Computed properties of Hg3ZnSe2Te2 (R3m)

The starting structure is that of Hg2SeTe (R3m), with 1/4 of the Hg replaced by Zn in one ordered arrangement.

Method
We optimised the atoms and lattice with plane-wave r2SCAN in VASP, keeping the symmetry. We then ran the hybrid SCAN0 (VASP) on the result. For comparison we relaxed it with PBEsol (VASP) and the machine-learned potential PET-OMat-S.

Computing times, on virtual CPUs of a shared Intel Xeon server
Method | k-points | One run
r2SCAN (VASP) | 6×6×6 | 3.8 min on 4 CPUs
PBEsol (VASP) | 6×6×6 | 2.6 min on 1 CPU
SCAN (VASP) | 6×6×6 | 18 min on 4 CPUs
SCAN0 (VASP) | 3×3×3 | 3.7 min on 8 CPUs
HSE06 (VASP) | 3×3×3 | 2.7 min on 8 CPUs
PET-OMat-S | n/a | under 1 s on 1 CPU
One run is the wall time to compute the 8-atom cell from scratch, at fixed geometry with those k-points, plus any analysis of its bands, orbitals and charges, which differs between methods.

Spin-orbit coupling is left out of the properties listed below, though the crystal holds Hg and Te. SCAN0 is a global hybrid on the meta-GGA SCAN. SCAN0 typically makes a semiconductor's gap 0.7 eV too wide.

Structure
data_Hg3ZnSe2Te2
_symmetry_space_group_name_H-M 'R3m'
_symmetry_Int_Tables_number 160
_cell_length_a 4.422
_cell_length_b 4.422
_cell_length_c 43.682
_cell_angle_alpha 90
_cell_angle_beta 90
_cell_angle_gamma 120
loop_
_atom_site_label
_atom_site_fract_x
_atom_site_fract_y
_atom_site_fract_z
Zn1 0 0 0.2524
Se1 0 0 0.9333
Se2 0 0 0.439
Te1 0 0 0.6872
Te2 0 0 0.192
Hg1 0 0 0.9944
Hg2 0 0 0.7519
Hg3 0 0 0.4996

Zn has 3 Se at 2.63 and 1 Te at 2.64 Å.

Stability
At 0 K, PET-OMat-S finds no imaginary vibration in a supercell of 32 atoms.

Properties
Band gap (eV): r2SCAN gives 0.00, PBEsol gives 0.00, SCAN0 gives 0.52
Formation energy (eV/atom): r2SCAN gives −0.287, PBEsol gives −0.214, PET-OMat-S gives −0.238
Volume per atom (Å³): r2SCAN gives 30.83, PBEsol gives 30.11, PET-OMat-S gives 32.04
Bulk modulus (GPa): PET-OMat-S gives 38

It has no band gap in r2SCAN.